Relaxed structures: CsGa7

A uniaxial stress strained CsGa7 along [0001]. Positive strain is tensile. The atoms and the rest of the lattice relaxed, so that the only stress is the imposed one.

CsGa7 (R-3m), relaxed in r2SCAN (VASP):
{"group": "R-3m", "cell": {"a": 6.637, "c": 28.952}, "sites": [["Cs", "6c", 0, 0, 0.1936], ["Ga", "6c", 0, 0, 0.455], ["Ga", "18h", 0.0543, 0.5271, 0.742], ["Ga", "18h", 0.0678, 0.5339, 0.3517]]}

CsGa7 (R-3m), relaxed in PBEsol (VASP):
{"group": "R-3m", "cell": {"a": 6.602, "c": 28.699}, "sites": [["Cs", "6c", 0, 0, 0.1941], ["Ga", "6c", 0, 0, 0.4555], ["Ga", "18h", 0.0532, 0.5266, 0.7428], ["Ga", "18h", 0.0681, 0.5341, 0.3521]]}

CsGa7 (R-3m), relaxed in LDA (CP2K):
{"group": "R-3m", "cell": {"a": 6.542, "c": 28.407}, "sites": [["Cs", "6c", 0, 0, 0.1938], ["Ga", "6c", 0, 0, 0.4554], ["Ga", "18h", 0.0537, 0.5268, 0.7428], ["Ga", "18h", 0.0681, 0.5341, 0.3521]]}

CsGa7 (R-3m), -1% uniaxial strain along [0001], relaxed in r2SCAN (VASP):
{"group": "R-3m", "cell": {"a": 6.644, "c": 28.659}, "sites": [["Cs", "6c", 0, 0, 0.1936], ["Ga", "6c", 0, 0, 0.4551], ["Ga", "18h", 0.0546, 0.5273, 0.7423], ["Ga", "18h", 0.068, 0.534, 0.3517]]}

CsGa7 (R-3m), -1% uniaxial strain along [0001], relaxed in PBEsol (VASP):
{"group": "R-3m", "cell": {"a": 6.611, "c": 28.411}, "sites": [["Cs", "6c", 0, 0, 0.1941], ["Ga", "6c", 0, 0, 0.4555], ["Ga", "18h", 0.0536, 0.5268, 0.7431], ["Ga", "18h", 0.0685, 0.5342, 0.352]]}

CsGa7 (R-3m), -1% uniaxial strain along [0001], relaxed in LDA (CP2K):
{"group": "R-3m", "cell": {"a": 6.551, "c": 28.124}, "sites": [["Cs", "6c", 0, 0, 0.1938], ["Ga", "6c", 0, 0, 0.4554], ["Ga", "18h", 0.0541, 0.527, 0.7431], ["Ga", "18h", 0.0684, 0.5342, 0.3521]]}

CsGa7 (R-3m), +1% uniaxial strain along [0001], relaxed in r2SCAN (VASP):
{"group": "R-3m", "cell": {"a": 6.629, "c": 29.238}, "sites": [["Cs", "6c", 0, 0, 0.1936], ["Ga", "6c", 0, 0, 0.4549], ["Ga", "18h", 0.0541, 0.5271, 0.7417], ["Ga", "18h", 0.0675, 0.5338, 0.3517]]}

CsGa7 (R-3m), +1% uniaxial strain along [0001], relaxed in PBEsol (VASP):
{"group": "R-3m", "cell": {"a": 6.593, "c": 28.985}, "sites": [["Cs", "6c", 0, 0, 0.1941], ["Ga", "6c", 0, 0, 0.4555], ["Ga", "18h", 0.0528, 0.5264, 0.7425], ["Ga", "18h", 0.0678, 0.5339, 0.3521]]}

CsGa7 (R-3m), +1% uniaxial strain along [0001], relaxed in LDA (CP2K):
{"group": "R-3m", "cell": {"a": 6.532, "c": 28.692}, "sites": [["Cs", "6c", 0, 0, 0.1938], ["Ga", "6c", 0, 0, 0.4554], ["Ga", "18h", 0.0533, 0.5267, 0.7426], ["Ga", "18h", 0.0678, 0.5339, 0.3521]]}

CsGa7 (R-3m), +2% uniaxial strain along [0001], relaxed in r2SCAN (VASP):
{"group": "R-3m", "cell": {"a": 6.62, "c": 29.528}, "sites": [["Cs", "6c", 0, 0, 0.1936], ["Ga", "6c", 0, 0, 0.4547], ["Ga", "18h", 0.054, 0.527, 0.7414], ["Ga", "18h", 0.0672, 0.5336, 0.3517]]}

CsGa7 (R-3m), +2% uniaxial strain along [0001], relaxed in PBEsol (VASP):
{"group": "R-3m", "cell": {"a": 6.583, "c": 29.272}, "sites": [["Cs", "6c", 0, 0, 0.1942], ["Ga", "6c", 0, 0, 0.4555], ["Ga", "18h", 0.0524, 0.5262, 0.7422], ["Ga", "18h", 0.0674, 0.5337, 0.3521]]}

CsGa7 (R-3m), +2% uniaxial strain along [0001], relaxed in LDA (CP2K):
{"group": "R-3m", "cell": {"a": 6.522, "c": 28.976}, "sites": [["Cs", "6c", 0, 0, 0.1939], ["Ga", "6c", 0, 0, 0.4554], ["Ga", "18h", 0.053, 0.5265, 0.7423], ["Ga", "18h", 0.0674, 0.5337, 0.3522]]}

CsGa7 (R-3m), +2% uniaxial strain along [0001], other dimensions held, relaxed in r2SCAN (VASP):
{"group": "R-3m", "cell": {"a": 6.637, "c": 29.528}, "sites": [["Cs", "6c", 0, 0, 0.1937], ["Ga", "6c", 0, 0, 0.4547], ["Ga", "18h", 0.0541, 0.5271, 0.7414], ["Ga", "18h", 0.0672, 0.5336, 0.3517]]}

CsGa7 (R-3m), +2% uniaxial strain along [0001], other dimensions held, relaxed in PBEsol (VASP):
{"group": "R-3m", "cell": {"a": 6.602, "c": 29.272}, "sites": [["Cs", "6c", 0, 0, 0.1943], ["Ga", "6c", 0, 0, 0.4554], ["Ga", "18h", 0.0525, 0.5263, 0.7422], ["Ga", "18h", 0.0675, 0.5338, 0.3521]]}

CsGa7 (R-3m), +2% uniaxial strain along [0001], other dimensions held, relaxed in LDA (CP2K):
{"group": "R-3m", "cell": {"a": 6.542, "c": 28.976}, "sites": [["Cs", "6c", 0, 0, 0.194], ["Ga", "6c", 0, 0, 0.4553], ["Ga", "18h", 0.0532, 0.5266, 0.7422], ["Ga", "18h", 0.0675, 0.5337, 0.3521]]}
